Relaxed structures: Cu4In3AlO8

Biaxial strain was applied to Cu4In3AlO8 in the (001) plane. Positive strain is tensile. Indices refer to the conventional cell of the ordered crystal (C2/m). The atoms and the rest of the lattice relaxed, so that the only stress is the imposed one.

Cu4In3AlO8 (C2/m), -1.5% biaxial strain in the (001) plane, relaxed in PBEsol (VASP):
{"group": "C2/m", "cell": {"a": 11.432, "b": 3.133, "c": 11.296, "beta": 96.79}, "sites": [["Al", "2d", 0, 0.5, 0.5], ["Cu", "4i", 0.2478, 0, 0.601], ["Cu", "4i", 0.2489, 0.5, 0.8695], ["In", "2b", 0, 0.5, 0], ["In", "4i", 0.0017, 0, 0.2617], ["O", "4i", 0.0863, 0, 0.5774], ["O", "4i", 0.0901, 0.5, 0.3689], ["O", "4i", 0.0907, 0.5, 0.84], ["O", "4i", 0.0929, 0, 0.1016]]}

Cu4In3AlO8 (C2/m), -0.75% biaxial strain in the (001) plane, relaxed in PBEsol (VASP):
{"group": "C2/m", "cell": {"a": 11.519, "b": 3.157, "c": 11.238, "beta": 97.75}, "sites": [["Al", "2d", 0, 0.5, 0.5], ["Cu", "4i", 0.2481, 0, 0.6011], ["Cu", "4i", 0.2492, 0.5, 0.8697], ["In", "2b", 0, 0.5, 0], ["In", "4i", 0.0011, 0, 0.2615], ["O", "4i", 0.0868, 0, 0.5787], ["O", "4i", 0.0897, 0.5, 0.3699], ["O", "4i", 0.0912, 0.5, 0.8416], ["O", "4i", 0.0927, 0, 0.1031]]}

Cu4In3AlO8 (C2/m), +0.75% biaxial strain in the (001) plane, relaxed in PBEsol (VASP):
{"group": "C2/m", "cell": {"a": 11.693, "b": 3.205, "c": 11.118, "beta": 99.4}, "sites": [["Al", "2d", 0, 0.5, 0.5], ["Cu", "4i", 0.2487, 0, 0.6012], ["Cu", "4i", 0.2497, 0.5, 0.8699], ["In", "2b", 0, 0.5, 0], ["In", "4i", 0, 0, 0.2612], ["O", "4i", 0.0877, 0, 0.581], ["O", "4i", 0.089, 0.5, 0.3715], ["O", "4i", 0.0922, 0.5, 0.8442], ["O", "4i", 0.0927, 0, 0.1054]]}

Cu4In3AlO8 (C2/m), +1.5% biaxial strain in the (001) plane, relaxed in PBEsol (VASP):
{"group": "C2/m", "cell": {"a": 11.78, "b": 3.228, "c": 11.057, "beta": 100.13}, "sites": [["Al", "2d", 0, 0.5, 0.5], ["Cu", "4i", 0.249, 0, 0.6013], ["Cu", "4i", 0.25, 0.5, 0.8699], ["In", "2b", 0, 0.5, 0], ["In", "4i", 0.0005, 0, 0.739], ["O", "4i", 0.0882, 0, 0.5819], ["O", "4i", 0.0888, 0.5, 0.3721], ["O", "4i", 0.0927, 0.5, 0.8453], ["O", "4i", 0.0927, 0, 0.1064]]}

Cu4In3AlO8 (C2/m), +1.5% biaxial strain in the (001) plane, other dimensions held, relaxed in PBEsol (VASP):
{"group": "C2/m", "cell": {"a": 11.78, "b": 3.228, "c": 11.182, "beta": 98.74}, "sites": [["Al", "2d", 0, 0.5, 0.5], ["Cu", "4i", 0.2489, 0, 0.6004], ["Cu", "4i", 0.2499, 0.5, 0.8703], ["In", "2b", 0, 0.5, 0], ["In", "4i", 0.0003, 0, 0.7388], ["O", "4i", 0.0878, 0, 0.5802], ["O", "4i", 0.0887, 0.5, 0.3706], ["O", "4i", 0.0924, 0.5, 0.8433], ["O", "4i", 0.0927, 0, 0.1043]]}
